Crystal record: La6SbAs2Br6 (P-31m)

This crystal was modelled from La2PBr2 (P-3m1) by replacing P by Sb, then replacing 66.7% of the Sb by As in an ordered pattern.

Method
Structure relaxed by r2SCAN+D3(BJ) in the program VASP. Also run on that structure: vdW-DF2 (VASP). Relaxed separately: rev-vdW-DF2 (VASP).

Computing times, on virtual CPUs of a shared Intel Xeon server
Method | k-points | One run
r2SCAN+D3(BJ) (VASP) | 5×5×3 | 3.6 min on 12 CPUs
rev-vdW-DF2 (VASP) | 5×5×3 | 3.8 min on 12 CPUs
vdW-DF2 (VASP) | 5×5×3 | 15 min on 4 CPUs
One run is the wall time to compute the 15-atom cell from scratch, at fixed geometry with those k-points, plus any analysis of its bands, orbitals and charges, which differs between methods.

The formation energy's elemental references include the Br2 molecule. vdW-DF2 is the second nonlocal van der Waals functional, made for molecules. The density of states is a broadened average over interpolated bands, and can be 20% or more from the value at the Fermi level itself.

Properties
Formation energy (eV/atom): r2SCAN+D3(BJ) gives −2.120, rev-vdW-DF2 gives −1.901
Volume per atom (Å³): r2SCAN+D3(BJ) gives 33.17, rev-vdW-DF2 gives 33.02
Density of states within 0.4 eV of E_F (states/eV per atom): r2SCAN+D3(BJ) gives 0.37, rev-vdW-DF2 gives 0.40, vdW-DF2 gives 0.45

It has no band gap in r2SCAN+D3(BJ), and the states at the Fermi level are mainly La d and La f.

Stability
Its r2SCAN+D3(BJ) energy of mixing from La2SbBr2 and La2AsBr2 in the P-3m1 structure is +7 meV/atom.

Structure
The crystal is trigonal (P-31m). Its primitive cell in POSCAR format:
La6SbAs2Br6
1.0
0 7.5702 0
-6.556 3.7851 0
0 0 10.0252
As Sb Br La
2 1 6 6
Direct
0 0 0
0.3333 0.3333 0
0.6667 0.6667 0
0.3397 0.9937 0.6487
0.6667 0.3397 0.6487
0.9937 0.6667 0.6487
0.3397 0.6667 0.3513
0.6667 0.9937 0.3513
0.9937 0.3397 0.3513
0.3212 0.0121 0.1725
0.6667 0.3212 0.1725
0.0121 0.6667 0.1725
0.3212 0.6667 0.8275
0.6667 0.0121 0.8275
0.0121 0.3212 0.8275